Relaxed structures: Sn2GeSi

Films of Sn2GeSi with (10-10) faces were cut to different thicknesses. Hydrogen caps every broken bond. The in-plane lattice was held at the bulk's, and all atoms relaxed.

Sn2GeSi (P-3m1), relaxed in PBEsol:
{"group": "P-3m1", "cell": {"a": 4.223, "c": 14.296}, "sites": [["Ge", "2d", "1/3", "2/3", 0.2289], ["Si", "2d", "1/3", "2/3", 0.7248], ["Sn", "2d", "1/3", "2/3", 0.0434], ["Sn", "2d", "1/3", "2/3", 0.5434]]}

The (10-10) surface of Sn2GeSi (P-3m1), 3.7 Å film, hydrogen-capped, relaxed in r2SCAN:
16
Lattice="4.2498 0 0 0 14.3097 0 0 0 17.3388" pbc="T T F"
H 2.125 7.057 6.382
H 2.125 14.206 6.377
H 2.125 10.585 6.721
H 2.125 3.461 6.777
Sn 2.125 6.568 8.029
Sn 2.125 13.728 8.027
Si 2.125 3.982 8.175
Ge 2.125 11.097 8.171
Ge 0 3.213 9.168
Si 0 10.328 9.164
Sn 0 0.582 9.311
Sn 0 7.741 9.31
H 0 3.725 10.618
H 0 10.849 10.562
H 0 0.104 10.962
H 0 7.252 10.957

The (10-10) surface of Sn2GeSi (P-3m1), 3.7 Å film, hydrogen-capped, relaxed in PBEsol:
16
Lattice="4.2229 0 0 0 14.2963 0 0 0 17.3388" pbc="T T F"
H 2.111 7.053 6.376
H 2.111 14.193 6.372
H 2.111 10.573 6.708
H 2.111 3.458 6.764
Sn 2.111 6.56 8.029
Sn 2.111 13.712 8.028
Si 2.111 3.98 8.175
Ge 2.111 11.087 8.171
Ge 0 3.21 9.168
Si 0 10.316 9.164
Sn 0 0.584 9.31
Sn 0 7.736 9.31
H 0 3.723 10.63
H 0 10.838 10.575
H 0 0.103 10.967
H 0 7.243 10.963

The (10-10) surface of Sn2GeSi (P-3m1), 7.3 Å film, hydrogen-capped, relaxed in r2SCAN:
24
Lattice="4.2498 0 0 0 14.3097 0 0 0 20.9959" pbc="T T F"
H 2.125 6.908 6.207
H 2.125 14.048 6.202
H 2.125 10.481 6.91
H 2.125 3.363 6.951
Sn 2.125 6.584 7.897
Sn 2.125 13.744 7.897
Si 2.125 4.005 8.301
Ge 2.125 11.121 8.315
Sn 0 0.595 9.226
Sn 0 7.751 9.225
Ge 0 3.264 9.349
Si 0 10.368 9.347
Si 0 3.942 11.649
Ge 0 11.045 11.647
Sn 0 6.559 11.771
Sn 0 13.714 11.77
Ge 2.125 3.188 12.681
Si 2.125 10.304 12.695
Sn 2.125 0.565 13.099
Sn 2.125 7.726 13.099
H 2.125 10.947 14.045
H 2.125 3.829 14.086
H 2.125 0.262 14.794
H 2.125 7.402 14.789

The (10-10) surface of Sn2GeSi (P-3m1), 7.3 Å film, hydrogen-capped, relaxed in PBEsol:
24
Lattice="4.2229 0 0 0 14.2963 0 0 0 20.9959" pbc="T T F"
H 2.111 6.906 6.21
H 2.111 14.037 6.206
H 2.111 10.464 6.906
H 2.111 3.358 6.951
Sn 2.111 6.573 7.906
Sn 2.111 13.722 7.906
Si 2.111 4.004 8.315
Ge 2.111 11.107 8.324
Sn 0 0.607 9.24
Sn 0 7.756 9.239
Si 0 10.364 9.346
Ge 0 3.27 9.351
Si 0 3.933 11.649
Ge 0 11.027 11.645
Sn 0 6.541 11.757
Sn 0 13.689 11.755
Ge 2.111 3.189 12.671
Si 2.111 10.293 12.681
Sn 2.111 0.574 13.09
Sn 2.111 7.724 13.09
H 2.111 10.938 14.045
H 2.111 3.832 14.089
H 2.111 0.259 14.79
H 2.111 7.39 14.786

The (10-10) surface of Sn2GeSi (P-3m1), 11.0 Å film, hydrogen-capped, relaxed in r2SCAN:
32
Lattice="4.2498 0 0 0 14.3097 0 0 0 24.653" pbc="T T F"
H 2.125 6.79 6.113
H 2.125 13.924 6.103
H 2.125 3.315 7.096
H 2.125 10.424 7.057
Sn 2.125 6.581 7.822
Sn 2.125 13.739 7.816
Si 2.125 4.032 8.41
Ge 2.125 11.147 8.425
Sn 0 0.627 9.111
Sn 0 7.785 9.114
Ge 0 3.281 9.464
Si 0 10.385 9.462
Sn 0 6.582 11.638
Sn 0 13.739 11.635
Si 0 3.962 11.782
Ge 0 11.062 11.784
Ge 2.125 3.248 12.869
Si 2.125 10.348 12.871
Sn 2.125 0.57 13.018
Sn 2.125 7.727 13.015
Si 2.125 3.924 15.191
Ge 2.125 11.029 15.189
Sn 2.125 6.524 15.539
Sn 2.125 13.683 15.542
Ge 0 3.162 16.228
Si 0 10.278 16.243
Sn 0 0.57 16.837
Sn 0 7.728 16.831
H 0 3.885 17.596
H 0 10.994 17.557
H 0 0.386 18.55
H 0 7.52 18.54

The (10-10) surface of Sn2GeSi (P-3m1), 11.0 Å film, hydrogen-capped, relaxed in PBEsol:
32
Lattice="4.2229 0 0 0 14.2963 0 0 0 24.653" pbc="T T F"
H 2.111 6.782 6.12
H 2.111 13.907 6.111
H 2.111 3.308 7.106
H 2.111 10.403 7.065
Sn 2.111 6.572 7.837
Sn 2.111 13.721 7.832
Si 2.111 4.032 8.433
Ge 2.111 11.136 8.443
Sn 0 0.635 9.127
Sn 0 7.787 9.129
Ge 0 3.284 9.478
Si 0 10.38 9.475
Sn 0 6.568 11.633
Sn 0 13.717 11.631
Si 0 3.956 11.791
Ge 0 11.047 11.792
Ge 2.111 3.249 12.861
Si 2.111 10.341 12.862
Sn 2.111 0.579 13.022
Sn 2.111 7.729 13.02
Si 2.111 3.917 15.178
Ge 2.111 11.012 15.175
Sn 2.111 6.51 15.524
Sn 2.111 13.661 15.526
Ge 0 3.161 16.21
Si 0 10.265 16.22
Sn 0 0.576 16.821
Sn 0 7.725 16.816
H 0 10.988 17.547
H 0 3.893 17.588
H 0 0.389 18.542
H 0 7.514 18.533

The (10-10) surface of Sn2GeSi (P-3m1), 14.6 Å film, hydrogen-capped, relaxed in r2SCAN:
40
Lattice="4.2498 0 0 0 14.3097 0 0 0 28.3101" pbc="T T F"
H 2.125 6.718 6.07
H 2.125 13.847 6.055
H 2.125 10.4 7.145
H 2.125 3.296 7.181
Sn 2.125 6.581 7.787
Sn 2.125 13.738 7.775
Si 2.125 4.05 8.475
Ge 2.125 11.166 8.49
Sn 0 0.644 9.043
Sn 0 7.804 9.051
Ge 0 3.288 9.534
Si 0 10.393 9.532
Sn 0 6.591 11.564
Sn 0 13.748 11.556
Si 0 3.98 11.862
Ge 0 11.081 11.866
Sn 2.125 0.592 12.905
Sn 2.125 7.751 12.907
Ge 2.125 3.262 12.978
Si 2.125 10.365 12.979
Si 2.125 3.945 15.331
Ge 2.125 11.047 15.332
Sn 2.125 6.559 15.403
Sn 2.125 13.718 15.405
Ge 0 3.229 16.444
Si 0 10.33 16.448
Sn 0 7.718 16.746
Sn 0 0.562 16.754
Si 0 3.917 18.778
Ge 0 11.022 18.776
Sn 0 6.506 19.259
Sn 0 13.665 19.267
Ge 2.125 3.143 19.82
Si 2.125 10.26 19.835
Sn 2.125 0.572 20.536
Sn 2.125 7.729 20.523
H 2.125 11.013 21.129
H 2.125 3.909 21.165
H 2.125 7.591 22.24
H 2.125 0.462 22.255

The (10-10) surface of Sn2GeSi (P-3m1), 14.6 Å film, hydrogen-capped, relaxed in PBEsol:
40
Lattice="4.2229 0 0 0 14.2963 0 0 0 28.3101" pbc="T T F"
H 2.111 6.707 6.084
H 2.111 13.827 6.069
H 2.111 3.288 7.208
H 2.111 10.377 7.168
Sn 2.111 6.572 7.809
Sn 2.111 13.721 7.797
Si 2.111 4.053 8.512
Ge 2.111 11.158 8.521
Sn 0 0.655 9.063
Sn 0 7.809 9.071
Ge 0 3.292 9.562
Si 0 10.389 9.559
Sn 0 6.575 11.563
Sn 0 13.725 11.556
Si 0 3.974 11.885
Ge 0 11.066 11.887
Sn 2.111 0.599 12.913
Sn 2.111 7.751 12.915
Ge 2.111 3.265 12.981
Si 2.111 10.359 12.984
Si 2.111 3.938 15.326
Ge 2.111 11.031 15.329
Sn 2.111 6.545 15.395
Sn 2.111 13.697 15.397
Ge 0 3.23 16.423
Si 0 10.323 16.425
Sn 0 7.721 16.747
Sn 0 0.571 16.754
Ge 0 11.004 18.748
Si 0 3.907 18.751
Sn 0 6.488 19.239
Sn 0 13.641 19.247
Ge 2.111 3.138 19.789
Si 2.111 10.244 19.798
Sn 2.111 0.575 20.513
Sn 2.111 7.724 20.502
H 2.111 3.919 21.142
H 2.111 11.009 21.102
H 2.111 0.469 22.241
H 2.111 7.589 22.226
